Crystal record: Ga2In3P5 (Imm2)

This crystal was built from Ga2Al3P5 (Imm2; itself made from AlP by substitution) by replacing Al by In.

The geometry is from PBEsol (VASP, 520 eV cutoff) under symmetry constraints. Single-point runs followed with the hybrid HSE06@PBE (GPAW) and TPSS (VASP). Values from the machine-learned potential MACE-MPA-0 follow a separate relaxation.

Computing times, on virtual CPUs of a shared server
Method | k-points | One run
PBEsol (VASP) | 6×6×6 | not given
TPSS (VASP) | 6×6×6 | not given
HSE06@PBE (GPAW) | 3×3×3 | 8.7 min on 2 CPUs
MACE-MPA-0 | n/a | under 1 s on 1 CPU
One run is the wall time to compute the 10-atom cell from scratch, at fixed geometry with those k-points, plus any analysis of its bands, orbitals and charges, which differs between methods.

The formation energy's elemental references include orthorhombic P.

The crystal is orthorhombic (Imm2). Its primitive cell in extended XYZ format, in Å:
10
Lattice="4.0224 0 0 0 0 5.7183 2.0112 -10.0616 2.8592" pbc="T T T"
In 4.022 -4.008 5.717
In 0 0 5.713
In 2.011 -6.053 2.858
P 2.011 -3.898 1.518
P 4.022 -2.008 4.155
P 2.011 0 1.532
P 2.011 -8.054 7.014
P 4.022 -6.164 4.377
Ga 2.011 -1.959 2.857
Ga 4.022 -8.103 5.716

In has 4 P at 2.52 to 2.54 Å; Ga has 4 P at 2.36 to 2.39 Å.

Property | Method and value
Band gap (eV) | PBEsol gives 0.85, HSE06@PBE gives 1.72, TPSS gives 1.08
Formation energy (eV/atom) | PBEsol gives −0.267, MACE-MPA-0 gives −0.295
Volume per atom (Å³) | PBEsol gives 23.14, MACE-MPA-0 gives 24.34
Bulk modulus (GPa) | MACE-MPA-0 gives 73
Harmonic-mean electron mass (m_e) | PBEsol gives 0.072
Harmonic-mean hole mass (m_e) | PBEsol gives 0.15

In PBEsol the gap is direct; the valence edge is mainly P p; the conduction edge is mainly P s, Ga s and In s. The tight-binding model GFN1-xTB has no result, as it failed a test of convergence.

At 0 K, MACE-MPA-0 finds no imaginary vibration in a supercell of 80 atoms.